Relaxed structures: Sr2GaSbO6

Films of Sr2GaSbO6 with (100) faces were cut to different thicknesses. Each has the bulk's composition, and bare surfaces. Indices refer to the conventional cell of the ordered crystal (I4/m). The in-plane lattice was held at the bulk's, and all atoms relaxed.

The (100) surface of Sr2GaSbO6 (I4/m), 5.5 Å film, relaxed in r2SCAN:
20
Lattice="5.5354 0 0 0 7.9609 0 0 0 18.0579" pbc="T T F"
O 4.146 0 6.557
O 1.329 3.98 6.738
Sr 5.534 2.035 7.261
Sr 5.534 5.926 7.261
Sb 2.915 0 7.99
Ga 2.577 3.98 8.016
O 2.775 1.938 8.079
O 2.775 6.023 8.079
O 0.965 0 8.252
O 4.443 3.98 8.34
O 3.861 0 9.718
O 1.803 3.98 9.806
Ga 0.191 0 10.041
O 5.528 2.042 9.979
O 5.528 5.919 9.979
Sb 5.388 3.98 10.068
Sr 2.769 1.945 10.796
Sr 2.769 6.016 10.796
O 1.439 0 11.32
O 4.157 3.98 11.501

The (100) surface of Sr2GaSbO6 (I4/m), 5.5 Å film, relaxed in PBEsol:
20
Lattice="5.5186 0 0 0 7.9972 0 0 0 18.0579" pbc="T T F"
O 4.15 0 6.556
O 1.297 3.999 6.757
Sr 5.511 2.046 7.292
Sr 5.511 5.951 7.292
Sb 2.911 0 7.989
Ga 2.557 3.999 8.024
O 2.766 1.947 8.097
O 2.766 6.05 8.097
O 0.946 0 8.226
O 4.426 3.999 8.321
O 3.852 0 9.737
O 1.813 3.999 9.831
Ga 0.202 0 10.033
O 5.512 2.051 9.96
O 5.512 5.946 9.96
Sb 5.367 3.999 10.068
Sr 2.766 1.952 10.766
Sr 2.766 6.045 10.766
O 1.462 0 11.301
O 4.128 3.999 11.502

The (100) surface of Sr2GaSbO6 (I4/m), 8.3 Å film, relaxed in r2SCAN:
30
Lattice="5.5354 0 0 0 7.9609 0 0 0 20.8173" pbc="T T F"
O 4.469 0 6.522
O 1.313 3.98 6.577
Sr 0.124 2.067 7.431
Sr 0.124 5.894 7.431
Sb 3.023 0 7.736
O 2.885 1.961 7.718
O 2.885 6 7.718
Ga 2.672 3.98 7.753
O 1.215 0 8.537
O 4.433 3.98 8.664
O 3.947 0 9.445
O 1.651 3.98 9.391
Ga 0 0 10.409
O 0 2 10.409
Sr 2.768 1.998 10.409
Sb 0 3.98 10.409
O 0 5.961 10.409
Sr 2.768 5.963 10.409
O 1.589 0 11.373
O 3.884 3.98 11.426
O 1.102 3.98 12.154
O 4.321 0 12.28
Sb 2.512 0 13.081
O 2.65 1.961 13.099
Ga 2.864 3.98 13.064
O 2.65 6 13.099
Sr 5.412 2.067 13.387
Sr 5.412 5.894 13.387
O 4.223 3.98 14.241
O 1.067 0 14.295

The (100) surface of Sr2GaSbO6 (I4/m), 8.3 Å film, relaxed in PBEsol:
30
Lattice="5.5186 0 0 0 7.9972 0 0 0 20.8173" pbc="T T F"
O 4.475 0 6.534
O 1.291 3.999 6.593
Sr 0.126 2.077 7.452
Sr 0.126 5.921 7.452
Sb 3.013 0 7.74
O 2.871 1.97 7.729
O 2.871 6.027 7.729
Ga 2.665 3.999 7.755
O 1.184 0 8.527
O 4.438 3.999 8.632
O 1.673 3.999 9.416
O 3.912 0 9.476
Ga 0 0 10.409
O 0 2.011 10.409
Sr 2.759 2.005 10.409
Sb 0 3.999 10.409
O 0 5.986 10.409
Sr 2.759 5.992 10.409
O 1.607 0 11.342
O 3.845 3.999 11.401
O 1.081 3.999 12.185
O 4.334 0 12.29
Sb 2.505 0 13.077
O 2.648 1.97 13.088
Ga 2.853 3.999 13.062
O 2.648 6.027 13.088
Sr 5.392 2.077 13.366
Sr 5.392 5.921 13.366
O 4.228 3.999 14.224
O 1.043 0 14.283

The (100) surface of Sr2GaSbO6 (I4/m), 11.0 Å film, relaxed in r2SCAN:
40
Lattice="5.5354 0 0 0 7.9609 0 0 0 23.5767" pbc="T T F"
O 4.499 0 6.523
O 1.313 3.98 6.563
Sr 0.146 2.058 7.427
Sr 0.146 5.903 7.427
Sb 3.051 0 7.743
O 2.875 1.952 7.701
Ga 2.668 3.98 7.744
O 2.875 6.009 7.701
O 1.249 0 8.61
O 4.435 3.98 8.645
O 3.994 0 9.417
O 1.674 3.98 9.374
Ga 0.086 0 10.373
O 0.043 2.001 10.381
Sr 2.795 1.984 10.45
Sb 0 3.98 10.364
O 0.043 5.96 10.381
Sr 2.795 5.977 10.45
O 1.622 0 11.53
O 3.941 3.98 11.502
O 1.146 3.98 12.046
O 4.362 0 12.075
Sr 5.509 1.997 13.127
Sr 5.509 5.964 13.127
Sb 2.768 0 13.212
O 2.725 1.98 13.196
Ga 2.682 3.98 13.203
O 2.725 5.981 13.196
O 1.094 0 14.202
O 4.309 3.98 14.159
O 3.868 0 14.932
O 1.519 3.98 14.966
Ga 0.1 0 15.833
Sb 5.252 3.98 15.834
O 5.428 2.028 15.876
O 5.428 5.933 15.876
Sr 2.622 1.922 16.149
Sr 2.622 6.039 16.149
O 1.455 0 17.014
O 3.805 3.98 17.054

The (100) surface of Sr2GaSbO6 (I4/m), 11.0 Å film, relaxed in PBEsol:
40
Lattice="5.5186 0 0 0 7.9972 0 0 0 23.5767" pbc="T T F"
O 4.51 0 6.544
O 1.298 3.999 6.58
Sr 0.154 2.069 7.448
Sr 0.154 5.929 7.448
O 2.857 1.959 7.718
O 2.857 6.038 7.718
Sb 3.045 0 7.756
Ga 2.664 3.999 7.751
O 1.214 0 8.6
O 4.443 3.999 8.609
O 1.698 3.999 9.404
O 3.953 0 9.463
Ga 0.094 0 10.364
O 0.042 2.01 10.379
Sb 5.516 3.999 10.364
O 0.042 5.987 10.379
Sr 2.784 1.993 10.458
Sr 2.784 6.004 10.458
O 1.637 0 11.505
O 3.901 3.999 11.481
O 4.377 0 12.096
O 1.122 3.999 12.071
Sr 5.494 2.006 13.118
Sr 5.494 5.992 13.118
Sb 2.762 0 13.212
O 2.718 1.988 13.197
Ga 2.666 3.999 13.212
O 2.718 6.009 13.197
O 4.325 3.999 14.114
O 1.061 0 14.173
O 3.835 0 14.968
O 1.545 3.999 14.977
Ga 0.095 0 15.826
Sb 5.233 3.999 15.821
O 5.42 2.039 15.858
O 5.42 5.958 15.858
Sr 2.605 1.93 16.128
Sr 2.605 6.067 16.128
O 1.461 0 16.996
O 3.768 3.999 17.032
